Relaxed structures: Ca6Mg2N

One point defect at a time was put into Ca6Mg2N: N vacancy; Ca vacancy; Ca interstitial. The perfect cell has 36 atoms. Its lattice was held, and the atoms relaxed.

Ca6Mg2N (Fm-3m), relaxed in r2SCAN+D4:
{"group": "Fm-3m", "cell": {"a": 10.303}, "sites": [["Ca", "24e", 0, 0, 0.2358], ["Mg", "8c", 0.25, 0.25, 0.25], ["N", "4a", 0, 0, 0]]}

A neutral N vacancy in Ca6Mg2N (Fm-3m), 36-atom cell, relaxed in r2SCAN:
{"group": "Pm-3m", "cell": {"a": 10.325}, "sites": [["Ca", "6e", 0, 0, 0.2557], ["Ca", "6f", 0.2357, 0.5, 0.5], ["Ca", "12h", 0, 0.2657, 0.5], ["Mg", "8g", 0.2468, 0.2468, 0.2468], ["N", "3c", 0, 0.5, 0.5]]}

A neutral N vacancy in Ca6Mg2N (Fm-3m), 36-atom cell, relaxed in PBEsol:
{"group": "Pm-3m", "cell": {"a": 10.203}, "sites": [["Ca", "6e", 0, 0, 0.2548], ["Ca", "6f", 0.2362, 0.5, 0.5], ["Ca", "12h", 0, 0.2647, 0.5], ["Mg", "8g", 0.2471, 0.2471, 0.2471], ["N", "3c", 0, 0.5, 0.5]]}

A neutral N vacancy in Ca6Mg2N (Fm-3m), 36-atom cell, relaxed in r2SCAN+D4:
{"group": "Pm-3m", "cell": {"a": 10.303}, "sites": [["Ca", "6e", 0, 0, 0.2557], ["Ca", "6f", 0.2359, 0.5, 0.5], ["Ca", "12h", 0, 0.2655, 0.5], ["Mg", "8g", 0.2469, 0.2469, 0.2469], ["N", "3c", 0, 0.5, 0.5]]}

A neutral Ca vacancy in Ca6Mg2N (Fm-3m), 36-atom cell, relaxed in r2SCAN:
{"group": "P4mm", "cell": {"a": 10.325, "c": 10.325}, "sites": [["Ca", "1a", 0, 0, 0.2362], ["Ca", "1a", 0, 0, 0.7663], ["Ca", "1b", 0.5, 0.5, 0.2408], ["Ca", "2c", 0, 0.5, 0.2642], ["Ca", "2c", 0, 0.5, 0.7364], ["Ca", "4e", 0, 0.2368, 0.002], ["Ca", "4e", 0, 0.2646, 0.4989], ["Ca", "4f", 0.235, 0.5, 0.5087], ["Ca", "4f", 0.2759, 0.5, 0.9838], ["Mg", "4d", 0.2425, 0.2425, 0.7481], ["Mg", "4d", 0.2516, 0.2516, 0.2501], ["N", "1a", 0, 0, 0.0022], ["N", "1b", 0.5, 0.5, 0.022], ["N", "2c", 0, 0.5, 0.5006]]}

A neutral Ca vacancy in Ca6Mg2N (Fm-3m), 36-atom cell, relaxed in PBEsol:
{"group": "P4mm", "cell": {"a": 10.203, "c": 10.203}, "sites": [["Ca", "1a", 0, 0, 0.2367], ["Ca", "1a", 0, 0, 0.7653], ["Ca", "1b", 0.5, 0.5, 0.242], ["Ca", "2c", 0, 0.5, 0.2635], ["Ca", "2c", 0, 0.5, 0.737], ["Ca", "4e", 0, 0.2375, 0.002], ["Ca", "4e", 0, 0.2638, 0.4986], ["Ca", "4f", 0.2359, 0.5, 0.5093], ["Ca", "4f", 0.2752, 0.5, 0.9836], ["Mg", "4d", 0.2422, 0.2422, 0.748], ["Mg", "4d", 0.2519, 0.2519, 0.2499], ["N", "1a", 0, 0, 0.002], ["N", "1b", 0.5, 0.5, 0.0223], ["N", "2c", 0, 0.5, 0.5005]]}

A neutral Ca interstitial in Ca6Mg2N (Fm-3m), 36-atom cell, relaxed in r2SCAN:
37
Lattice="0 -10.3255 0 0 0 10.3255 -10.3255 0 0" pbc="T T T"
Ca -10.311 -7.973 0.004
Ca -5.114 -7.644 0.003
N -5.127 -5.214 -0.001
Ca -2.72 -5.249 0.004
N -10.288 -0.054 0
Ca -2.395 -0.038 0.005
Mg -7.854 -2.756 2.227
Mg -2.44 -2.654 2.443
Mg -2.581 -7.832 2.55
Mg -7.701 -7.746 2.485
Ca -5.164 -5.131 2.474
Ca -10.228 -0.097 2.457
Ca -10.297 -5.241 2.734
Ca -5.202 -0.169 2.751
Ca -6.959 -2.143 5.128
Ca -2.589 -10.17 5.154
Ca -7.658 -9.642 5.181
Ca -5.005 -7.87 5.157
Ca -0.087 -7.655 5.156
Ca -7.906 -5.467 5.171
Ca -2.372 -5.41 5.156
N -0.01 -5.301 5.163
Ca -0.13 -2.834 5.169
Ca -4.136 -2.552 5.182
N -5.311 -0.319 5.161
Ca -10.308 -5.251 7.592
Ca -5.198 -0.168 7.57
Mg -2.583 -7.834 7.772
Mg -7.703 -7.741 7.849
Ca -5.155 -5.141 7.851
Mg -2.435 -2.657 7.895
Ca -10.242 -0.088 7.869
Mg -7.849 -2.75 8.057
Ca -7.549 -5.289 10.319
Ca -5.102 -2.798 10.321
Ca -0.025 -2.483 10.32
Ca -7.865 -0.024 10.319

A neutral Ca interstitial in Ca6Mg2N (Fm-3m), 36-atom cell, relaxed in PBEsol:
37
Lattice="0 -10.203 0 0 0 10.203 -10.203 0 0" pbc="T T T"
Ca -10.19 -7.868 0.005
Ca -5.05 -7.561 0.003
N -5.066 -5.152 -0.001
Ca -2.678 -5.189 0.005
N -10.165 -0.053 0
Ca -2.374 -0.035 0.006
Mg -7.754 -2.718 2.18
Mg -2.413 -2.621 2.41
Ca -10.101 -0.094 2.435
Mg -7.609 -7.654 2.45
Mg -2.548 -7.737 2.515
Ca -5.102 -5.067 2.453
Ca -10.172 -5.177 2.693
Ca -5.144 -0.17 2.716
Ca -2.553 -10.051 5.091
Ca -7.571 -9.521 5.122
Ca -4.941 -7.776 5.095
Ca -0.092 -7.57 5.094
Ca -7.804 -5.414 5.111
Ca -2.35 -5.351 5.093
N -0.009 -5.237 5.101
Ca -0.137 -2.793 5.11
Ca -4.088 -2.527 5.123
Ca -6.899 -2.131 5.063
N -5.255 -0.32 5.1
Ca -10.186 -5.19 7.511
Ca -5.138 -0.168 7.482
Mg -2.549 -7.739 7.685
Mg -7.611 -7.649 7.763
Ca -5.091 -5.078 7.751
Mg -2.406 -2.624 7.807
Ca -10.119 -0.082 7.769
Mg -7.749 -2.712 7.975
Ca -7.467 -5.228 10.195
Ca -5.038 -2.756 10.197
Ca -0.027 -2.462 10.196
Ca -7.762 -0.021 10.195

A neutral Ca interstitial in Ca6Mg2N (Fm-3m), 36-atom cell, relaxed in r2SCAN+D4:
37
Lattice="0 -10.303 0 0 0 10.303 -10.303 0 0" pbc="T T T"
Ca -10.288 -7.953 0.004
Ca -5.103 -7.63 0.002
N -5.117 -5.202 -0.001
Ca -2.712 -5.237 0.003
N -10.266 -0.054 0
Ca -2.392 -0.037 0.004
Mg -7.839 -2.749 2.224
Mg -2.435 -2.648 2.436
Mg -2.576 -7.814 2.542
Mg -7.684 -7.73 2.479
Ca -5.153 -5.12 2.472
Ca -10.207 -0.096 2.455
Ca -10.275 -5.229 2.726
Ca -5.19 -0.168 2.741
Ca -2.585 -10.148 5.143
Ca -4.997 -7.855 5.146
Ca -0.086 -7.64 5.145
Ca -2.369 -5.399 5.145
Ca -6.94 -2.142 5.119
N -5.295 -0.317 5.15
Ca -7.644 -9.627 5.169
Ca -7.885 -5.456 5.158
N -0.009 -5.289 5.151
Ca -0.129 -2.823 5.157
Ca -4.126 -2.549 5.17
Ca -10.285 -5.238 7.577
Ca -5.186 -0.167 7.558
Mg -2.577 -7.816 7.757
Mg -7.686 -7.725 7.832
Ca -5.145 -5.128 7.831
Ca -10.22 -0.088 7.848
Mg -2.429 -2.651 7.878
Mg -7.833 -2.743 8.04
Ca -7.536 -5.277 10.297
Ca -5.092 -2.789 10.299
Ca -0.026 -2.48 10.297
Ca -7.845 -0.024 10.297
